Relaxed structures from a DFT study of interstitial Au in Si (Fd-3m)

They can include metastable forms, forms that only their symmetry keeps from distorting, and reference structures, such as a clean host or a free molecule. Many lattices were held, and may come from another functional.

A supercell with the defect (1 Au and 64 Si atoms, charge +1), relaxed in r2SCAN:
65
Lattice="0 0 10.8796 0 -10.8796 0 10.8796 0 0" pbc="T T T"
Si 0.845 -10.136 0.617
Si 8.777 -2.204 0.617
Si 6.084 -10.205 0.685
Si 3.401 -7.464 0.673
Si 8.845 -7.443 0.685
Si 0.687 -4.779 0.687
Si 6.105 -4.76 0.672
Si 3.42 -2.046 0.687
Au 9.52 0.001 1.36
Si 4.74 -8.832 2.031
Si 2.054 -6.118 2.046
Si 7.472 -6.099 2.031
Si 4.758 -3.413 2.046
Si 10.193 -3.434 2.033
Si 2.075 -0.673 2.033
Si 10.261 -8.673 2.102
Si 7.314 -0.742 2.101
Si 3.42 -10.206 3.406
Si 6.078 -7.438 3.37
Si 8.847 -4.779 3.406
Si 3.383 -4.742 3.402
Si 0.647 -2.006 3.366
Si 0.766 -7.449 3.485
Si 6.09 -2.125 3.485
Si 8.777 -10.137 3.565
Si 2.01 -3.37 4.73
Si 2.081 -8.868 4.8
Si 7.393 -8.752 4.789
Si 4.74 -6.1 4.761
Si 10.206 -6.118 4.773
Si 7.509 -3.44 4.8
Si 4.758 -0.686 4.773
Si 10.193 -0.673 4.794
Si 0.686 -10.206 6.139
Si 6.105 -10.192 6.12
Si 3.419 -7.476 6.138
Si 8.833 -7.464 6.12
Si 6.117 -4.778 6.138
Si 0.682 -4.742 6.103
Si 3.383 -2.041 6.103
Si 8.847 -2.046 6.139
Si 4.776 -8.836 7.495
Si 10.191 -8.832 7.459
Si 2.042 -6.1 7.46
Si 7.477 -6.135 7.495
Si 4.74 -3.401 7.46
Si 10.206 -3.413 7.478
Si 2.054 -0.686 7.478
Si 7.473 -0.671 7.459
Si 3.401 -10.192 8.824
Si 8.845 -10.205 8.804
Si 0.65 -7.438 8.798
Si 3.419 -4.778 8.836
Si 8.833 -4.76 8.824
Si 0.766 -2.125 8.809
Si 6.078 -2.009 8.798
Si 6.149 -7.508 8.868
Si 10.262 -0.741 10.033
Si 2.069 -8.752 10.113
Si 7.393 -3.429 10.113
Si 7.512 -8.872 10.232
Si 4.776 -6.135 10.196
Si 10.191 -6.099 10.192
Si 2.081 -3.44 10.228
Si 4.739 -0.671 10.192

A supercell with the defect (1 Au and 216 Si atoms, charge +1), relaxed in r2SCAN:
217
Lattice="0 0 16.3194 0 -16.3194 0 16.3194 0 0" pbc="T T T"
Si 0.852 -15.58 0.62
Si 14.22 -2.212 0.62
Si 6.124 -15.638 0.678
Si 11.516 -15.641 0.681
Si 3.421 -12.898 0.679
Si 8.829 -12.911 0.676
Si 14.281 -12.876 0.681
Si 0.684 -10.193 0.683
Si 6.125 -10.193 0.679
Si 11.551 -10.188 0.676
Si 3.406 -7.484 0.679
Si 8.833 -7.485 0.679
Si 14.278 -7.483 0.678
Si 0.69 -4.785 0.679
Si 6.124 -4.766 0.679
Si 11.538 -4.781 0.679
Si 3.425 -2.05 0.679
Si 8.833 -2.044 0.683
Au 14.959 0 1.36
Si 4.767 -14.276 2.037
Si 10.174 -14.27 2.041
Si 7.475 -11.553 2.041
Si 2.061 -11.539 2.041
Si 12.91 -11.534 2.041
Si 4.767 -8.835 2.04
Si 10.193 -8.835 2.041
Si 15.641 -8.836 2.042
Si 2.048 -6.131 2.044
Si 7.475 -6.127 2.04
Si 12.916 -6.126 2.037
Si 4.771 -3.408 2.044
Si 10.179 -3.421 2.041
Si 15.638 -3.443 2.039
Si 2.083 -0.678 2.039
Si 7.476 -0.681 2.042
Si 15.699 -14.108 2.1
Si 12.748 -0.739 2.1
Si 3.425 -15.639 3.409
Si 8.833 -15.643 3.403
Si 6.122 -12.917 3.4
Si 11.526 -12.886 3.383
Si 3.415 -10.188 3.406
Si 8.827 -10.187 3.4
Si 14.283 -10.193 3.403
Si 0.684 -7.484 3.404
Si 6.113 -7.473 3.402
Si 11.557 -7.482 3.4
Si 3.394 -4.754 3.398
Si 8.828 -4.775 3.406
Si 14.279 -4.785 3.409
Si 0.657 -2.017 3.377
Si 6.124 -2.044 3.404
Si 0.762 -12.868 3.481
Si 11.508 -2.122 3.481
Si 14.22 -15.58 3.571
Si 2.025 -3.385 4.745
Si 2.074 -14.296 4.794
Si 7.477 -14.279 4.763
Si 12.838 -14.198 4.812
Si 4.765 -11.558 4.764
Si 10.181 -11.541 4.764
Si 15.64 -11.539 4.782
Si 2.044 -8.838 4.764
Si 7.471 -8.831 4.763
Si 12.919 -8.837 4.763
Si 4.753 -6.113 4.761
Si 10.198 -6.125 4.764
Si 15.643 -6.131 4.769
Si 7.478 -3.404 4.764
Si 12.936 -3.434 4.794
Si 4.771 -0.684 4.769
Si 10.179 -0.68 4.782
Si 15.638 -0.678 4.804
Si 0.69 -15.639 6.145
Si 6.124 -15.639 6.126
Si 11.538 -15.639 6.14
Si 3.419 -12.916 6.138
Si 8.835 -12.916 6.12
Si 14.279 -12.898 6.14
Si 0.686 -10.188 6.134
Si 6.121 -10.197 6.123
Si 11.556 -10.194 6.12
Si 3.401 -7.476 6.121
Si 8.837 -7.481 6.123
Si 14.279 -7.484 6.126
Si 0.678 -4.754 6.113
Si 6.116 -4.761 6.121
Si 11.556 -4.779 6.138
Si 3.394 -2.038 6.113
Si 8.828 -2.046 6.134
Si 14.279 -2.05 6.145
Si 4.772 -14.279 7.492
Si 10.185 -14.273 7.492
Si 15.636 -14.276 7.487
Si 2.043 -11.558 7.485
Si 7.479 -11.556 7.483
Si 12.913 -11.544 7.492
Si 4.76 -8.837 7.48
Si 10.196 -8.839 7.483
Si 15.639 -8.835 7.487
Si 2.04 -6.113 7.473
Si 7.477 -6.119 7.48
Si 12.919 -6.132 7.492
Si 4.753 -3.4 7.473
Si 10.198 -3.403 7.485
Si 15.643 -3.408 7.491
Si 2.048 -0.684 7.491
Si 7.475 -0.68 7.487
Si 12.916 -0.676 7.487
Si 3.406 -15.639 8.843
Si 8.833 -15.639 8.844
Si 14.278 -15.638 8.843
Si 0.681 -12.917 8.842
Si 6.128 -12.917 8.848
Si 11.556 -12.916 8.841
Si 3.403 -10.197 8.84
Si 8.84 -10.2 8.842
Si 14.279 -10.193 8.844
Si 0.683 -7.473 8.833
Si 6.12 -7.48 8.84
Si 11.557 -7.488 8.848
Si 3.401 -4.761 8.836
Si 8.837 -4.763 8.84
Si 14.279 -4.766 8.843
Si 0.684 -2.044 8.844
Si 6.113 -2.043 8.833
Si 11.557 -2.041 8.842
Si 2.042 -14.279 10.198
Si 7.486 -14.276 10.206
Si 12.915 -14.275 10.196
Si 4.763 -11.556 10.199
Si 10.198 -11.558 10.203
Si 15.64 -11.553 10.196
Si 2.042 -8.831 10.192
Si 7.479 -8.839 10.2
Si 12.916 -8.846 10.206
Si 4.76 -6.119 10.197
Si 10.196 -6.123 10.199
Si 15.639 -6.127 10.195
Si 2.044 -3.404 10.199
Si 7.471 -3.402 10.192
Si 12.919 -3.402 10.198
Si 4.767 -0.68 10.195
Si 10.193 -0.68 10.196
Si 15.641 -0.681 10.196
Si 11.551 -15.636 11.548
Si 14.276 -12.911 11.548
Si 0.68 -10.187 11.547
Si 0.686 -4.775 11.548
Si 3.415 -2.046 11.548
Si 8.827 -2.04 11.547
Si 0.684 -15.643 11.552
Si 6.125 -15.639 11.552
Si 3.401 -12.916 11.554
Si 8.847 -12.919 11.566
Si 6.123 -10.2 11.559
Si 11.559 -10.207 11.566
Si 3.403 -7.481 11.556
Si 8.84 -7.483 11.559
Si 14.279 -7.485 11.552
Si 6.121 -4.763 11.556
Si 11.556 -4.761 11.554
Si 14.283 -2.044 11.552
Si 4.771 -14.273 12.905
Si 10.206 -14.281 12.926
Si 15.64 -14.27 12.895
Si 7.483 -11.558 12.919
Si 12.921 -11.566 12.926
Si 2.044 -11.541 12.901
Si 4.763 -8.839 12.917
Si 10.198 -8.843 12.919
Si 15.64 -8.835 12.913
Si 2.043 -6.125 12.919
Si 7.479 -6.123 12.917
Si 12.913 -6.131 12.905
Si 4.765 -3.403 12.919
Si 10.181 -3.404 12.901
Si 15.64 -3.421 12.899
Si 2.061 -0.68 12.899
Si 7.475 -0.68 12.913
Si 12.91 -0.681 12.895
Si 14.281 -15.641 14.235
Si 0.663 -12.886 14.245
Si 0.762 -2.122 14.227
Si 11.526 -2.023 14.245
Si 3.421 -15.639 14.258
Si 8.829 -15.636 14.271
Si 6.121 -12.916 14.275
Si 11.575 -12.935 14.294
Si 3.401 -10.194 14.276
Si 8.847 -10.207 14.279
Si 14.276 -10.188 14.271
Si 0.681 -7.482 14.276
Si 6.128 -7.488 14.277
Si 11.556 -7.481 14.275
Si 3.419 -4.779 14.275
Si 8.835 -4.761 14.276
Si 14.279 -4.781 14.258
Si 6.122 -2.041 14.276
Si 15.699 -0.739 15.468
Si 7.475 -14.275 15.636
Si 2.092 -14.198 15.558
Si 10.206 -11.566 15.641
Si 4.771 -11.544 15.633
Si 15.64 -11.534 15.63
Si 2.042 -8.837 15.639
Si 7.486 -8.846 15.637
Si 12.915 -8.835 15.636
Si 4.772 -6.132 15.64
Si 10.185 -6.131 15.633
Si 15.636 -6.126 15.636
Si 12.838 -3.452 15.558
Si 7.477 -3.402 15.639
Si 4.767 -0.676 15.636
Si 10.174 -0.681 15.63
Si 12.942 -14.302 15.662
Si 2.074 -3.434 15.657

A supercell with the defect (1 Au and 64 Si atoms, charge +1), relaxed in HSE06 with r2SCAN's correction to the forces for the k-mesh:
65
Lattice="0 0 10.8634 0 -10.8634 0 10.8634 0 0" pbc="T T T"
Si 0.846 -10.12 0.612
Si 8.762 -2.204 0.612
Si 6.078 -10.194 0.686
Si 3.397 -7.455 0.671
Si 8.836 -7.436 0.686
Si 0.686 -4.774 0.686
Si 6.097 -4.755 0.671
Si 3.416 -2.044 0.686
Au 9.505 0 1.358
Si 4.732 -8.819 2.03
Si 2.05 -6.109 2.045
Si 7.461 -6.09 2.03
Si 4.751 -3.408 2.045
Si 10.175 -3.427 2.03
Si 2.069 -0.67 2.03
Si 10.249 -8.66 2.104
Si 7.302 -0.744 2.104
Si 3.416 -10.194 3.4
Si 6.068 -7.426 3.363
Si 8.836 -4.774 3.4
Si 3.378 -4.736 3.396
Si 0.643 -2.001 3.357
Si 0.77 -7.439 3.484
Si 6.081 -2.128 3.484
Si 8.762 -10.12 3.56
Si 2.004 -3.361 4.721
Si 2.079 -8.856 4.797
Si 7.378 -8.736 4.784
Si 4.731 -6.089 4.756
Si 10.19 -6.109 4.768
Si 7.498 -3.437 4.797
Si 4.751 -0.685 4.768
Si 10.175 -0.67 4.787
Si 0.686 -10.194 6.13
Si 6.097 -10.179 6.111
Si 3.416 -7.467 6.13
Si 8.821 -7.455 6.111
Si 6.109 -4.774 6.13
Si 0.682 -4.736 6.092
Si 3.378 -2.04 6.092
Si 8.836 -2.044 6.13
Si 10.175 -8.819 7.45
Si 2.038 -6.089 7.449
Si 4.731 -3.396 7.449
Si 7.461 -0.67 7.45
Si 4.77 -8.823 7.487
Si 7.465 -6.128 7.487
Si 10.19 -3.408 7.469
Si 2.05 -0.685 7.469
Si 3.397 -10.179 8.811
Si 8.836 -10.194 8.792
Si 0.649 -7.426 8.782
Si 3.416 -4.774 8.823
Si 8.821 -4.755 8.811
Si 0.77 -2.128 8.795
Si 6.068 -2.007 8.782
Si 6.144 -7.502 8.858
Si 10.249 -0.744 10.02
Si 2.066 -8.736 10.096
Si 7.378 -3.424 10.096
Si 7.504 -8.862 10.222
Si 4.77 -6.128 10.183
Si 10.175 -6.09 10.179
Si 2.079 -3.437 10.216
Si 4.732 -0.67 10.179

A supercell with the defect (1 Au and 64 Si atoms, charge +1), relaxed in PBEsol with r2SCAN's correction to the forces for the k-mesh:
65
Lattice="0 0 10.8716 0 -10.8716 0 10.8716 0 0" pbc="T T T"
Si 0.84 -10.118 0.603
Si 8.759 -2.199 0.602
Si 6.083 -10.204 0.69
Si 3.393 -7.457 0.665
Si 8.844 -7.442 0.69
Si 0.683 -4.777 0.689
Si 6.098 -4.752 0.665
Si 3.418 -2.042 0.689
Au 9.508 -10.867 1.354
Si 4.729 -8.824 2.023
Si 2.049 -6.114 2.047
Si 7.464 -6.088 2.023
Si 4.754 -3.408 2.047
Si 10.174 -3.423 2.021
Si 2.064 -0.662 2.021
Si 10.259 -8.666 2.109
Si 7.307 -0.748 2.108
Si 0.63 -1.99 3.345
Si 3.416 -10.2 3.396
Si 6.061 -7.421 3.354
Si 8.841 -4.775 3.396
Si 3.374 -4.734 3.397
Si 0.777 -7.446 3.495
Si 6.087 -2.136 3.495
Si 8.761 -10.121 3.559
Si 1.993 -3.352 4.71
Si 2.087 -8.868 4.807
Si 7.371 -8.73 4.778
Si 4.729 -6.088 4.759
Si 10.195 -6.112 4.766
Si 7.509 -3.446 4.807
Si 4.753 -0.683 4.766
Si 10.177 -0.665 4.786
Si 0.683 -10.202 6.135
Si 6.098 -10.18 6.108
Si 3.421 -7.47 6.138
Si 8.821 -7.457 6.108
Si 6.111 -4.78 6.138
Si 0.679 -4.731 6.087
Si 3.372 -2.038 6.086
Si 8.843 -2.042 6.135
Si 10.176 -8.823 7.448
Si 2.036 -6.085 7.445
Si 4.726 -3.395 7.445
Si 7.464 -0.663 7.448
Si 4.775 -8.828 7.496
Si 7.468 -6.135 7.496
Si 10.198 -3.408 7.475
Si 2.049 -0.686 7.474
Si 3.394 -10.183 8.817
Si 8.842 -10.201 8.796
Si 0.638 -7.42 8.776
Si 3.418 -4.777 8.824
Si 8.823 -4.754 8.816
Si 0.777 -2.136 8.804
Si 6.06 -1.998 8.776
Si 6.154 -7.514 8.872
Si 10.258 -0.745 10.023
Si 2.06 -8.73 10.088
Si 7.37 -3.419 10.088
Si 7.517 -8.876 10.238
Si 4.773 -6.132 10.186
Si 10.178 -6.09 10.186
Si 2.086 -3.445 10.229
Si 4.731 -0.665 10.186
